Relaxed structures: NiCu

The amount of Li in NiCu was varied, by putting it in place of one Ni atom in cells of 32, 16 and 8 atoms. In each cell the atoms and the lattice relaxed.

Li substituting for Ni in NiCu (R-3m), 6.25% Li, spin-polarized, relaxed in PBEsol:
{"group": "R-3m", "cell": {"a": 9.901, "c": 12.196}, "sites": [["Cu", "3b", 0, 0, 0.5], ["Cu", "9d", 0, 0.5, 0.5], ["Cu", "18g", 0, 0.2496, 0.5], ["Cu", "18h", 0.0836, 0.1673, 0.1667], ["Li", "3a", 0, 0, 0], ["Ni", "9e", 0, 0.5, 0], ["Ni", "18f", 0, 0.2524, 0], ["Ni", "18h", 0.0834, 0.1668, 0.667]]}

Li substituting for Ni in NiCu (R-3m), 12.5% Li, relaxed in PBEsol:
{"group": "R-3m", "cell": {"a": 4.952, "c": 24.398}, "sites": [["Cu", "6c", 0, 0, 0.2491], ["Cu", "18h", 0.0011, 0.5006, 0.7496], ["Li", "3b", 0, 0, 0.5], ["Ni", "3a", 0, 0, 0], ["Ni", "9d", 0, 0.5, 0.5], ["Ni", "9e", 0, 0.5, 0]]}

Li substituting for Ni in NiCu (R-3m), 25% Li, relaxed in PBEsol:
{"group": "R-3m", "cell": {"a": 4.972, "c": 12.149}, "sites": [["Cu", "3a", 0, 0, 0], ["Cu", "9e", 0, 0.5, 0], ["Li", "3b", 0, 0, 0.5], ["Ni", "9d", 0, 0.5, 0.5]]}
